Relaxed structures: Bi4Se3Te3

Biaxial strain was applied to Bi4Se3Te3 in the (001) plane. Positive strain is tensile. Indices refer to the conventional cell of the ordered crystal (Pm). The atoms and the rest of the lattice relaxed, so that the only stress is the imposed one.

Bi4Se3Te3 (Pm), +0.5% biaxial strain in the (001) plane, relaxed in PBE+D3(BJ):
{"group": "Pm", "cell": {"a": 11.871, "b": 4.252, "c": 12.148, "beta": 90.71}, "sites": [["Bi", "1a", 0.1588, 0, 0.4932], ["Bi", "1a", 0.3484, 0, 0.9931], ["Bi", "1a", 0.53, 0, 0.6524], ["Bi", "1a", 0.9622, 0, 0.1648], ["Bi", "1b", 0.0514, 0.5, 0.837], ["Bi", "1b", 0.4553, 0.5, 0.3525], ["Bi", "1b", 0.677, 0.5, 0.0052], ["Bi", "1b", 0.8099, 0.5, 0.5021], ["Se", "1a", 0.6223, 0, 0.4463], ["Se", "1b", 0.0448, 0.5, 0.3832], ["Se", "1b", 0.3595, 0.5, 0.5567], ["Se", "1b", 0.4589, 0.5, 0.878], ["Se", "1b", 0.6856, 0.5, 0.7057], ["Se", "1b", 0.8085, 0.5, 0.2141], ["Te", "1a", 0.2185, 0, 0.768], ["Te", "1a", 0.2902, 0, 0.2751], ["Te", "1a", 0.5669, 0, 0.1425], ["Te", "1a", 0.8713, 0, 0.9373], ["Te", "1a", 0.9322, 0, 0.631], ["Te", "1b", 0.1484, 0.5, 0.0617]]}

Bi4Se3Te3 (Pm), +1% biaxial strain in the (001) plane, relaxed in PBE+D3(BJ):
{"group": "Pm", "cell": {"a": 11.93, "b": 4.274, "c": 12.081, "beta": 90.68}, "sites": [["Bi", "1a", 0.1579, 0, 0.4933], ["Bi", "1a", 0.3486, 0, 0.9941], ["Bi", "1a", 0.5295, 0, 0.6526], ["Bi", "1a", 0.962, 0, 0.1645], ["Bi", "1b", 0.0514, 0.5, 0.8372], ["Bi", "1b", 0.456, 0.5, 0.3525], ["Bi", "1b", 0.6774, 0.5, 0.0039], ["Bi", "1b", 0.809, 0.5, 0.5022], ["Se", "1a", 0.6222, 0, 0.4459], ["Se", "1b", 0.0456, 0.5, 0.3834], ["Se", "1b", 0.3607, 0.5, 0.5577], ["Se", "1b", 0.4577, 0.5, 0.8786], ["Se", "1b", 0.6845, 0.5, 0.7061], ["Se", "1b", 0.8091, 0.5, 0.2135], ["Te", "1a", 0.2175, 0, 0.7683], ["Te", "1a", 0.2919, 0, 0.2753], ["Te", "1a", 0.5682, 0, 0.1415], ["Te", "1a", 0.8716, 0, 0.9362], ["Te", "1a", 0.9314, 0, 0.6302], ["Te", "1b", 0.1479, 0.5, 0.0629]]}

Bi4Se3Te3 (Pm), +1.5% biaxial strain in the (001) plane, relaxed in PBE+D3(BJ):
{"group": "Pm", "cell": {"a": 11.989, "b": 4.295, "c": 12.013, "beta": 90.64}, "sites": [["Bi", "1a", 0.1569, 0, 0.4934], ["Bi", "1a", 0.3489, 0, 0.9951], ["Bi", "1a", 0.5288, 0, 0.6529], ["Bi", "1a", 0.9618, 0, 0.1642], ["Bi", "1b", 0.0515, 0.5, 0.8374], ["Bi", "1b", 0.4567, 0.5, 0.3524], ["Bi", "1b", 0.6779, 0.5, 0.0027], ["Bi", "1b", 0.8078, 0.5, 0.5023], ["Se", "1a", 0.6221, 0, 0.4455], ["Se", "1b", 0.0464, 0.5, 0.3836], ["Se", "1b", 0.3621, 0.5, 0.5587], ["Se", "1b", 0.4565, 0.5, 0.8794], ["Se", "1b", 0.6834, 0.5, 0.7065], ["Se", "1b", 0.8097, 0.5, 0.213], ["Te", "1a", 0.2166, 0, 0.7685], ["Te", "1a", 0.2937, 0, 0.2755], ["Te", "1a", 0.5694, 0, 0.1405], ["Te", "1a", 0.8719, 0, 0.9351], ["Te", "1a", 0.9306, 0, 0.6293], ["Te", "1b", 0.1472, 0.5, 0.0641]]}

Bi4Se3Te3 (Pm), +1.5% biaxial strain in the (001) plane, other dimensions held, relaxed in PBE+D3(BJ):
{"group": "Pm", "cell": {"a": 11.989, "b": 4.295, "c": 12.225, "beta": 90.75}, "sites": [["Bi", "1a", 0.1566, 0, 0.4907], ["Bi", "1a", 0.3502, 0, 0.9904], ["Bi", "1a", 0.5282, 0, 0.6495], ["Bi", "1a", 0.9638, 0, 0.1604], ["Bi", "1b", 0.0523, 0.5, 0.8389], ["Bi", "1b", 0.4545, 0.5, 0.3541], ["Bi", "1b", 0.6794, 0.5, 0.0101], ["Bi", "1b", 0.8069, 0.5, 0.5071], ["Se", "1a", 0.6213, 0, 0.4462], ["Se", "1b", 0.0447, 0.5, 0.3842], ["Se", "1b", 0.3605, 0.5, 0.5569], ["Se", "1b", 0.4598, 0.5, 0.8797], ["Se", "1b", 0.6819, 0.5, 0.7046], ["Se", "1b", 0.8127, 0.5, 0.212], ["Te", "1a", 0.2165, 0, 0.7687], ["Te", "1a", 0.2919, 0, 0.2766], ["Te", "1a", 0.5665, 0, 0.1421], ["Te", "1a", 0.8713, 0, 0.9358], ["Te", "1a", 0.9319, 0, 0.6302], ["Te", "1b", 0.1491, 0.5, 0.0618]]}
